Relaxed structures: CaMnSi

In CaMnSi, every Mn atom was replaced by Li, Sc or V. Each began in the structure of CaMnSi, and the atoms and the lattice relaxed within its symmetry.

CaVSi (P4/nmm), held on the lattice of CaMnSi, relaxed in PBEsol (GPAW):
{"group": "P4/nmm", "origin": 2, "cell": {"a": 3.902, "c": 7.557}, "sites": [["Ca", "2c", 0.25, 0.25, 0.342], ["Si", "2c", 0.25, 0.25, 0.7905], ["V", "2a", 0.25, 0.75, 0]]}
